Relaxed structures: SrPtIn

Films of SrPtIn with (010) faces were cut to different thicknesses. Each has the bulk's composition, and bare surfaces. The in-plane lattice was held at the bulk's, and all atoms relaxed.

The (010) surface of SrPtIn (Pnma), 4.5 Å film, relaxed in r2SCAN (VASP):
12
Lattice="8.4881 0 0 0 7.5973 0 0 0 15.2646" pbc="T T F"
Sr 7.725 0.561 6.033
Sr 5.007 4.36 6.033
In 3.143 0.727 6.564
In 1.101 4.525 6.564
Pt 5.407 1.735 7.56
Pt 7.326 5.534 7.56
Pt 1.163 2.063 7.704
Pt 3.081 5.862 7.704
In 7.387 3.072 8.701
In 5.345 6.871 8.701
Sr 3.481 3.237 9.231
Sr 0.763 7.036 9.231

The (010) surface of SrPtIn (Pnma), 4.5 Å film, relaxed in PBEsol (Quantum ESPRESSO):
12
Lattice="8.4057 0 0 0 7.4987 0 0 0 15.2646" pbc="T T F"
Sr 7.626 0.563 6.055
Sr 4.983 4.313 6.055
In 3.105 0.713 6.558
In 1.098 4.462 6.558
Pt 5.34 1.723 7.563
Pt 7.269 5.473 7.563
Pt 1.137 2.026 7.701
Pt 3.066 5.775 7.701
In 7.308 3.037 8.707
In 5.301 6.786 8.707
Sr 3.423 3.186 9.21
Sr 0.78 6.935 9.21

The (010) surface of SrPtIn (Pnma), 6.8 Å film, relaxed in r2SCAN (VASP):
18
Lattice="8.4881 0 0 0 7.5973 0 0 0 17.5292" pbc="T T F"
Sr 7.125 0.259 6.486
In 3.629 1.026 6.482
Sr 5.607 4.058 6.486
In 0.615 4.824 6.482
Pt 1.1 2.124 6.72
Pt 3.144 5.922 6.72
Pt 5.329 1.73 8.765
In 7.886 2.756 8.765
Sr 2.757 3.549 8.765
Pt 7.403 5.528 8.765
In 4.846 6.554 8.765
Sr 1.487 7.348 8.765
Pt 1.1 2.124 10.809
Pt 3.144 5.922 10.809
Sr 7.125 0.259 11.043
In 3.629 1.026 11.047
Sr 5.607 4.058 11.043
In 0.615 4.824 11.047

The (010) surface of SrPtIn (Pnma), 6.8 Å film, relaxed in PBEsol (Quantum ESPRESSO):
18
Lattice="8.4057 0 0 0 7.4987 0 0 0 17.5292" pbc="T T F"
Sr 7.053 0.255 6.521
In 3.59 1.018 6.51
Sr 5.555 4.004 6.521
In 0.613 4.767 6.51
Pt 1.086 2.092 6.735
Pt 3.117 5.841 6.735
Pt 5.273 1.71 8.765
In 7.808 2.716 8.765
Sr 2.725 3.504 8.765
Pt 7.335 5.459 8.765
In 4.801 6.465 8.765
Sr 1.478 7.253 8.765
Pt 1.086 2.092 10.794
Pt 3.117 5.841 10.794
Sr 7.053 0.255 11.009
In 3.59 1.018 11.019
Sr 5.555 4.004 11.009
In 0.613 4.767 11.019

The (010) surface of SrPtIn (Pnma), 9.1 Å film, relaxed in r2SCAN (VASP):
24
Lattice="8.4881 0 0 0 7.5973 0 0 0 19.7939" pbc="T T F"
In 3.579 1.055 6.42
In 0.666 4.853 6.42
Sr 7.132 0.314 6.455
Sr 5.6 4.113 6.455
Pt 1.101 2.176 6.726
Pt 3.143 5.975 6.726
Pt 5.272 1.709 8.603
Pt 7.46 5.508 8.603
In 7.915 2.717 8.788
Sr 2.739 3.585 8.823
In 4.817 6.515 8.788
Sr 1.505 7.384 8.823
Sr 6.983 0.214 10.971
In 3.671 1.082 11.005
Sr 5.749 4.012 10.971
In 0.573 4.881 11.005
Pt 1.028 2.09 11.191
Pt 3.216 5.888 11.191
Pt 5.345 1.622 13.068
Pt 7.387 5.421 13.068
Sr 2.888 3.484 13.339
Sr 1.356 7.283 13.339
In 7.823 2.744 13.374
In 4.91 6.543 13.374

The (010) surface of SrPtIn (Pnma), 9.1 Å film, relaxed in PBEsol (Quantum ESPRESSO):
24
Lattice="8.4057 0 0 0 7.4987 0 0 0 19.7939" pbc="T T F"
Sr 7.051 0.305 6.497
In 3.539 1.043 6.456
Sr 5.558 4.055 6.497
In 0.663 4.793 6.456
Pt 1.082 2.136 6.75
Pt 3.121 5.885 6.75
Pt 5.219 1.69 8.619
Pt 7.389 5.44 8.619
In 7.838 2.675 8.809
Sr 2.714 3.538 8.825
In 4.771 6.424 8.809
Sr 1.489 7.287 8.825
Sr 6.917 0.212 10.969
In 3.635 1.075 10.985
Sr 5.692 3.961 10.969
In 0.568 4.824 10.985
Pt 1.017 2.059 11.175
Pt 3.186 5.808 11.175
Pt 5.284 1.614 13.044
Pt 7.324 5.363 13.044
In 7.742 2.706 13.338
Sr 2.848 3.444 13.297
In 4.866 6.455 13.338
Sr 1.355 7.193 13.297
